Ag2ZnIn (I4/mmm)

The starting structure is a calculated one from the Alexandria database (agm002325282).

The geometry is from r2SCAN (our DFT code, 500 eV cutoff) under symmetry constraints. Values from PBEsol (our DFT code) and the machine-learned potential PET-OMat-S follow a separate relaxation.

Computing times, on virtual CPUs of a shared AMD EPYC server
Method | k-points | One run
r2SCAN (our DFT code) | 13×13×13 | 61 s on 1 CPU
r2SCAN (VASP) | 13×13×13 | not given
PBEsol (our DFT code) | 13×13×13 | 42 s on 1 CPU
r2SCAN+SOC (our DFT code) | 13×13×13 | 78 s on 2 CPUs
HSE06 (our DFT code) | 12×12×12 | 51 s on 12 CPUs
PET-OMat-S | n/a | under 1 s on 1 CPU
One run is the wall time to compute the 4-atom cell from scratch, at fixed geometry with those k-points, plus any analysis of its bands, orbitals and charges, which differs between methods.

The Fermi velocity is from interpolated bands, which at times puts it 10 to 20% too low. The density of states is a broadened average over interpolated bands, and can be 20% or more from the value at the Fermi level itself.

The crystal is tetragonal (I4/mmm). Its primitive cell in POSCAR format:
Ag2ZnIn
1.0
-2.0774 2.0774 4.1241
2.0774 -2.0774 4.1241
2.0774 2.0774 -4.1241
Zn Ag In
1 2 1
Direct
0 0 0
0.75 0.25 0.5
0.25 0.75 0.5
0.5 0.5 0

Property | Method and value
Formation energy (eV/atom) | r2SCAN gives 0.016, PBEsol gives −0.007, PET-OMat-S gives −0.003
Volume per atom (Å³) | r2SCAN gives 17.80, PBEsol gives 17.29, PET-OMat-S gives 18.60
Bulk modulus (GPa) | PBEsol gives 94
Density of states at E_F (states/eV per atom) | r2SCAN gives 0.27, PBEsol gives 0.28
Shear modulus (GPa) | PBEsol gives 19
Debye temperature from elasticity (K) | PBEsol gives 183
Highest phonon at Γ (cm⁻¹) | PBEsol gives 157, PET-OMat-S gives 136
Mean Fermi velocity (10⁵ m/s) | r2SCAN gives 11.6, PBEsol gives 11.0

It has no band gap in r2SCAN. It has none in HSE06 either.

At 0 K, PBEsol finds no imaginary vibration at the zone centre, though PET-OMat-S finds almost no stiffness against one strain.